Relaxed structures: ZnGeO3

In ZnGeO3, every Ge atom was replaced by Si or Hf. Each began in the structure of ZnGeO3, and the atoms and the lattice relaxed within its symmetry.

ZnSiO3 (R3c), relaxed in r2SCAN+D3(BJ)-ATM:
{"group": "R3c", "cell": {"a": 4.837, "c": 12.324}, "sites": [["O", "18b", 0.0035, 0.4022, 0.0323], ["Si", "6a", 0, 0, 0.2778], ["Zn", "6a", 0, 0, 0.0133]]}

ZnHfO3 (R3c), relaxed in r2SCAN:
{"group": "R3c", "cell": {"a": 5.283, "c": 14.327}, "sites": [["Hf", "6a", 0, 0, 0.2758], ["O", "18b", 0.0129, 0.3133, 0.3725], ["Zn", "6a", 0, 0, 0.4945]]}

ZnHfO3 (R3c), relaxed in r2SCAN+D3(BJ)-ATM:
{"group": "R3c", "cell": {"a": 5.274, "c": 14.292}, "sites": [["Hf", "6a", 0, 0, 0.2243], ["O", "18b", 0.0329, 0.354, 0.2939], ["Zn", "6a", 0, 0, 0.006]]}

ZnHfO3 (R3c), held on the lattice of ZnGeO3, relaxed in r2SCAN:
{"group": "R3c", "cell": {"a": 5.016, "c": 13.053}, "sites": [["Hf", "6a", 0, 0, 0.2666], ["O", "18b", 0.0403, 0.3653, 0.044], ["Zn", "6a", 0, 0, 0.4892]]}

ZnHfO3 (R3c), held on the lattice of ZnGeO3, relaxed in PBEsol:
{"group": "R3c", "cell": {"a": 5.029, "c": 13.088}, "sites": [["Hf", "6a", 0, 0, 0.2667], ["O", "18b", 0.0403, 0.3664, 0.0437], ["Zn", "6a", 0, 0, 0.4901]]}

ZnHfO3 (R3c), held on the lattice of ZnGeO3, relaxed in r2SCAN+D3(BJ)-ATM:
{"group": "R3c", "cell": {"a": 5.008, "c": 13.02}, "sites": [["Hf", "6a", 0, 0, 0.2663], ["O", "18b", 0.041, 0.3654, 0.0441], ["Zn", "6a", 0, 0, 0.4892]]}
